Relaxed structures: Cs2CdSe2O6

In Cs2CdSe2O6, every Se atom was replaced by S or Te. Each began in the structure of Cs2CdSe2O6, and the atoms and the lattice relaxed within its symmetry.

Cs2CdS2O6 (R-3m), held on the lattice of Cs2CdSe2O6, relaxed in PBEsol (VASP):
{"group": "R-3m", "cell": {"a": 5.826, "c": 20.699}, "sites": [["Cd", "3a", 0, 0, 0], ["Cs", "6c", 0, 0, 0.2064], ["O", "18h", 0.051, 0.5255, 0.2655], ["S", "6c", 0, 0, 0.371]]}
